Relaxed structures: Li2Te

The outermost plane of Li on both faces of a (111) film of Li2Te was replaced by Na, Cu or In. The film has 9 atoms in its cell. They relaxed, at the in-plane lattice that an earlier step gave it.

A (111) film of Li2Te, about 11 Å thick, relaxed in PBE (GPAW):
9
Lattice="4.6116 -0.0001 0 -2.3057 3.9938 0 0 0 22.4034" pbc="T T F"
Li 0 0 6.757
Te 0 2.662 7.392
Li 2.306 1.331 8.403
Li 0 2.662 10.236
Te 2.306 1.331 11.202
Li 0 0 12.168
Li 2.306 1.331 14.001
Te 0 0 15.012
Li 0 2.662 15.646

A (111) film of Li2Te, about 11 Å thick, relaxed in PW91+U (VASP):
9
Lattice="4.6116 -0.0001 0 -2.3057 3.9938 0 0 0 22.4034" pbc="T T F"
Li 0 0 6.756
Te 0 2.662 7.39
Li 2.306 1.331 8.402
Li 0 2.662 10.235
Te 2.306 1.331 11.202
Li 0 0 12.168
Li 2.306 1.331 14.002
Te 0 0 15.013
Li 0 2.662 15.648

A (111) film of Li2Te, about 11 Å thick, with Na for the outermost Li, relaxed in PBE (GPAW):
9
Lattice="4.6116 -0.0001 0 -2.3057 3.9938 0 0 0 21.8893" pbc="T T F"
Na 0 0 5.933
Te 0 2.662 7.171
Li 2.306 1.331 8.122
Li 0 2.662 10
Te 2.306 1.331 10.945
Li 0 0 11.889
Li 2.306 1.331 13.767
Te 0 0 14.719
Na 0 2.662 15.956

A (111) film of Li2Te, about 11 Å thick, with Na for the outermost Li, relaxed in PW91+U (VASP):
9
Lattice="4.6116 -0.0001 0 -2.3057 3.9938 0 0 0 21.8893" pbc="T T F"
Na 0 0 5.928
Te 0 2.662 7.172
Li 2.306 1.331 8.121
Li 0 2.662 10.002
Te 2.306 1.331 10.945
Li 0 0 11.888
Li 2.306 1.331 13.768
Te 0 0 14.717
Na 0 2.662 15.961

A (111) film of Li2Te, about 11 Å thick, with Cu for the outermost Li, relaxed in PBE (GPAW):
9
Lattice="4.6116 -0.0001 0 -2.3057 3.9938 0 0 0 21.8893" pbc="T T F"
Te 0 2.662 7.055
Cu 0 0 7.18
Li 2.306 1.331 8.167
Li 0 2.662 9.96
Te 2.306 1.331 10.945
Li 0 0 11.929
Li 2.306 1.331 13.723
Cu 0 2.662 14.709
Te 0 0 14.834

A (111) film of Li2Te, about 11 Å thick, with Cu for the outermost Li, relaxed in PW91+U (VASP):
9
Lattice="4.6116 -0.0001 0 -2.3057 3.9938 0 0 0 21.8893" pbc="T T F"
Cu 0 0 7.089
Te 0 2.662 7.086
Li 2.306 1.331 8.157
Li 0 2.662 9.967
Te 2.306 1.331 10.945
Li 0 0 11.923
Li 2.306 1.331 13.732
Te 0 0 14.803
Cu 0 2.662 14.8

A (111) film of Li2Te, about 11 Å thick, with In for the outermost Li, relaxed in PBE (GPAW):
9
Lattice="4.6116 -0.0001 0 -2.3057 3.9938 0 0 0 21.8893" pbc="T T F"
In 0 0 5.337
Te 0 2.662 7.169
Li 2.306 1.331 8.117
Li 0 2.662 10.003
Te 2.306 1.331 10.945
Li 0 0 11.886
Li 2.306 1.331 13.772
Te 0 0 14.72
In 0 2.662 16.552

A (111) film of Li2Te, about 11 Å thick, with In for the outermost Li, relaxed in PW91+U (VASP):
9
Lattice="4.6116 -0.0001 0 -2.3057 3.9938 0 0 0 21.8893" pbc="T T F"
In 0 0 5.332
Te 0 2.662 7.169
Li 2.306 1.331 8.116
Li 0 2.662 10.004
Te 2.306 1.331 10.945
Li 0 0 11.886
Li 2.306 1.331 13.773
Te 0 0 14.72
In 0 2.662 16.557
